Relaxed structures: CdSn2I6

A uniaxial stress strained CdSn2I6 along [100]. Positive strain is tensile. Indices refer to the conventional cell of the ordered crystal (C2/m). The atoms and the rest of the lattice relaxed, so that the only stress is the imposed one.

CdSn2I6 (C2/m), -1% uniaxial strain along [100], relaxed in r2SCAN+rVV10:
{"group": "C2/m", "cell": {"a": 15.86, "b": 4.399, "c": 10.398, "beta": 103.99}, "sites": [["Cd", "2a", 0, 0, 0], ["I", "4i", 0.0192, 0, 0.2943], ["I", "4i", 0.1346, 0.5, 0.0207], ["I", "4i", 0.1866, 0.5, 0.6455], ["Sn", "4i", 0.1669, 0.5, 0.3314]]}

CdSn2I6 (C2/m), -1% uniaxial strain along [100], relaxed in rVV10:
{"group": "C2/m", "cell": {"a": 15.752, "b": 4.469, "c": 10.421, "beta": 102.63}, "sites": [["Cd", "2a", 0, 0, 0], ["I", "4i", 0.0175, 0, 0.298], ["I", "4i", 0.1373, 0.5, 0.0169], ["I", "4i", 0.1833, 0.5, 0.6464], ["Sn", "4i", 0.1674, 0.5, 0.3312]]}

CdSn2I6 (C2/m), -0.5% uniaxial strain along [100], relaxed in r2SCAN+rVV10:
{"group": "C2/m", "cell": {"a": 15.94, "b": 4.391, "c": 10.382, "beta": 103.95}, "sites": [["Cd", "2a", 0, 0, 0], ["I", "4i", 0.0194, 0, 0.295], ["I", "4i", 0.134, 0.5, 0.0204], ["I", "4i", 0.1874, 0.5, 0.6464], ["Sn", "4i", 0.1667, 0.5, 0.3316]]}

CdSn2I6 (C2/m), -0.5% uniaxial strain along [100], relaxed in rVV10:
{"group": "C2/m", "cell": {"a": 15.831, "b": 4.46, "c": 10.404, "beta": 102.58}, "sites": [["Cd", "2a", 0, 0, 0], ["I", "4i", 0.0176, 0, 0.2987], ["I", "4i", 0.1367, 0.5, 0.0167], ["I", "4i", 0.1841, 0.5, 0.6474], ["Sn", "4i", 0.1671, 0.5, 0.3314]]}

CdSn2I6 (C2/m), +0.5% uniaxial strain along [100], relaxed in r2SCAN+rVV10:
{"group": "C2/m", "cell": {"a": 16.105, "b": 4.379, "c": 10.351, "beta": 103.97}, "sites": [["Cd", "2a", 0, 0, 0], ["I", "4i", 0.0199, 0, 0.2963], ["I", "4i", 0.1328, 0.5, 0.0198], ["I", "4i", 0.189, 0.5, 0.6483], ["Sn", "4i", 0.1662, 0.5, 0.332]]}

CdSn2I6 (C2/m), +0.5% uniaxial strain along [100], relaxed in rVV10:
{"group": "C2/m", "cell": {"a": 15.996, "b": 4.442, "c": 10.376, "beta": 102.55}, "sites": [["Cd", "2a", 0, 0, 0], ["I", "4i", 0.0177, 0, 0.3001], ["I", "4i", 0.1356, 0.5, 0.0165], ["I", "4i", 0.1858, 0.5, 0.6495], ["Sn", "4i", 0.1663, 0.5, 0.3322]]}

CdSn2I6 (C2/m), +1% uniaxial strain along [100], relaxed in r2SCAN+rVV10:
{"group": "C2/m", "cell": {"a": 16.185, "b": 4.373, "c": 10.336, "beta": 103.98}, "sites": [["Cd", "2a", 0, 0, 0], ["I", "4i", 0.0203, 0, 0.2969], ["I", "4i", 0.1323, 0.5, 0.0194], ["I", "4i", 0.1897, 0.5, 0.6491], ["Sn", "4i", 0.1661, 0.5, 0.3322]]}

CdSn2I6 (C2/m), +1% uniaxial strain along [100], relaxed in rVV10:
{"group": "C2/m", "cell": {"a": 16.076, "b": 4.434, "c": 10.363, "beta": 102.56}, "sites": [["Cd", "2a", 0, 0, 0], ["I", "4i", 0.0179, 0, 0.3006], ["I", "4i", 0.1351, 0.5, 0.0163], ["I", "4i", 0.1865, 0.5, 0.6502], ["Sn", "4i", 0.1661, 0.5, 0.3324]]}

CdSn2I6 (C2/m), +1% uniaxial strain along [100], other dimensions held, relaxed in r2SCAN+rVV10:
{"group": "C2/m", "cell": {"a": 16.194, "b": 4.384, "c": 10.369, "beta": 104.05}, "sites": [["Cd", "2a", 0, 0, 0], ["I", "4i", 0.0204, 0, 0.2961], ["I", "4i", 0.1322, 0.5, 0.0199], ["I", "4i", 0.1898, 0.5, 0.6484], ["Sn", "4i", 0.1661, 0.5, 0.332]]}

CdSn2I6 (C2/m), +1% uniaxial strain along [100], other dimensions held, relaxed in rVV10:
{"group": "C2/m", "cell": {"a": 16.085, "b": 4.45, "c": 10.391, "beta": 102.65}, "sites": [["Cd", "2a", 0, 0, 0], ["I", "4i", 0.018, 0, 0.2999], ["I", "4i", 0.1349, 0.5, 0.0167], ["I", "4i", 0.1868, 0.5, 0.6499], ["Sn", "4i", 0.1661, 0.5, 0.3323]]}
